Crystal record: VWAl (I4mm)

The starting structure is a calculated one from the Alexandria database (agm001839697).

The geometry is from r2SCAN (our DFT code, 500 eV cutoff) under symmetry constraints. Values from PBEsol (our DFT code) follow a separate relaxation.

Computing times, on virtual CPUs of a shared AMD EPYC server
Method | k-points | One run
r2SCAN (our DFT code) | 11×11×11 | 30 s on 1 CPU
PBEsol (our DFT code) | 11×11×11 | 16 s on 1 CPU
r2SCAN+SOC (our DFT code) | 11×11×11 | 62 s on 1 CPU
HSE06 (our DFT code) | 9×9×9 | 45 s on 2 CPUs
RPA@r2SCAN (VASP) | n/a | not given
PBEsol+DMFT (w2dynamics) | 18×18×18 | not given
One run is the wall time to compute the 3-atom cell from scratch, at fixed geometry with those k-points, plus any analysis of its bands, orbitals and charges, which differs between methods. The RPA's time for a cell covers about twenty starts of its program, on the primitive cell and several k-meshes, which count as one run. DMFT's k-points and times are for primitive cells, which can have fewer atoms, and one run covers its bands and all the iterations of its loop.

The plasma energy is the unscreened one, from the bands' slopes on the Fermi surface, which was sampled on a fine grid of its own, and not on the k-mesh. It is not the plasmon's energy, which is shifted by transitions between bands. Among metals that have been measured, Drude fits to optical data mostly come within 10% of such values for simple and noble metals. They are up to about 40% lower for transition metals and their compounds, and lower still for strongly correlated ones. The mean over directions is a root mean square. Spin-orbit coupling can matter with W: in tests on metals with 5d elements, it lowered the plasma energy by 5% typically and 17% at most. The resistivity is only the part that phonons cause in a perfect, ordered crystal, by the Boltzmann equation with harmonic phonons and no thermal expansion. In tests, half of 74 compounds measured 1.1 to 2 times r2SCAN's value, or 1.2 to 2.1 times PBEsol's, in part from their defects. A quarter measured more, carbides often several times as much, and a few about a third less than was computed. Spin-orbit coupling is left out, and can matter with W: in tests with Ta, W, Re, Ir and Pt, leaving it out put the resistivity 4 to 36% low. The mean over directions is the inverse of the mean conductivity, and is near a polycrystal's value.

{"space_group": "I4mm (No. 107)", "abc_angstrom": [3.211, 3.211, 8.567], "angles": [90, 90, 90], "sites": [["Al", "2a", 0, 0, 0.3249], ["V", "2a", 0, 0, 0.9999], ["W", "2a", 0, 0, 0.6471]]}

Method | Formation energy (eV/atom) | Volume per atom (Å³) | Resistivity from phonons at 300 K (mean over directions), in μΩ cm | Drude plasma energy (mean over directions), in eV
r2SCAN | −0.154 | 14.72 | 31.1 | 3.50
PBEsol | −0.114 | 14.56 | 36.0 | 3.51

It has no band gap in r2SCAN, and the states at the Fermi level are mainly V d and W d. It has none in HSE06 either. The machine-learned potential SevenNet-0 has no result, as it relaxes the parent to another structure. Dynamical mean-field theory (PBEsol+DMFT in w2dynamics; U = 4.9 eV and J = 0.64 eV on V d) describes the paramagnet at 600 K. Such results depend on U and J. The paramagnet is a Fermi liquid. It has a mass enhancement of 1.2 and no large unscreened d moment.

At 0 K, r2SCAN finds no imaginary vibration in a supercell of 192 atoms. The RPA's numerical error is about 5 meV per atom in a crystal with a clear gap and 15 in one without, or at times three times that, so it doesn't resolve smaller differences. In RPA@r2SCAN (VASP), at the r2SCAN geometry, this crystal's formation energy from the elements is −0.113 eV/atom.